Relaxed structures: HfTa2C3

Films of HfTa2C3 with (001) faces were cut to different thicknesses. Each has the bulk's composition, and bare surfaces. Indices refer to the conventional cell of the ordered crystal (Immm). On the cubic axes of the simpler crystal in which Hf and Ta aren't told apart, (001) is of the type {110}. The in-plane lattice was held at the bulk's, and all atoms relaxed.

The (001) surface of HfTa2C3 (Immm), 4.8 Å film, relaxed in PBE (VASP):
6
Lattice="4.5296 0 0 0 3.1996 0 0 0 16.2782" pbc="T T F"
C 0 1.6 6.488
Ta 2.265 1.6 6.705
Hf 0 0 8.139
C 2.265 0 8.139
Ta 2.265 1.6 9.573
C 0 1.6 9.79

The (001) surface of HfTa2C3 (Immm), 9.6 Å film, relaxed in PBE (VASP):
12
Lattice="4.5296 0 0 0 3.1996 0 0 0 21.0835" pbc="T T F"
C 0 1.6 6.497
Ta 2.265 1.6 6.712
Hf 0 0 8.094
C 2.265 0 8.114
Ta 2.265 1.6 9.735
C 0 1.6 9.766
Ta 0 0 11.348
C 2.265 0 11.317
C 0 1.6 12.97
Hf 2.265 1.6 12.99
Ta 0 0 14.371
C 2.265 0 14.587

The (001) surface of HfTa2C3 (Immm), 14.4 Å film, relaxed in PBE (VASP):
18
Lattice="4.5296 0 0 0 3.1996 0 0 0 25.8889" pbc="T T F"
C 0 1.6 6.496
Ta 2.265 1.6 6.721
Hf 0 0 8.088
C 2.265 0 8.111
Ta 2.265 1.6 9.736
C 0 1.6 9.773
Ta 0 0 11.347
C 2.265 0 11.319
C 0 1.6 12.944
Hf 2.265 1.6 12.944
Ta 0 0 14.542
C 2.265 0 14.57
C 0 1.6 16.116
Ta 2.265 1.6 16.153
Hf 0 0 17.801
C 2.265 0 17.778
Ta 2.265 1.6 19.168
C 0 1.6 19.392

The (001) surface of HfTa2C3 (Immm), 19.2 Å film, relaxed in PBE (VASP):
24
Lattice="4.5296 0 0 0 3.1996 0 0 0 30.6942" pbc="T T F"
C 0 1.6 6.494
Ta 2.265 1.6 6.721
Hf 0 0 8.089
C 2.265 0 8.107
Ta 2.265 1.6 9.736
C 0 1.6 9.774
Ta 0 0 11.349
C 2.265 0 11.32
C 0 1.6 12.934
Hf 2.265 1.6 12.945
Ta 0 0 14.539
C 2.265 0 14.574
C 0 1.6 16.121
Ta 2.265 1.6 16.155
Hf 0 0 17.749
C 2.265 0 17.76
Ta 2.265 1.6 19.345
C 0 1.6 19.374
C 2.265 0 20.92
Ta 0 0 20.958
C 0 1.6 22.588
Hf 2.265 1.6 22.606
Ta 0 0 23.973
C 2.265 0 24.2
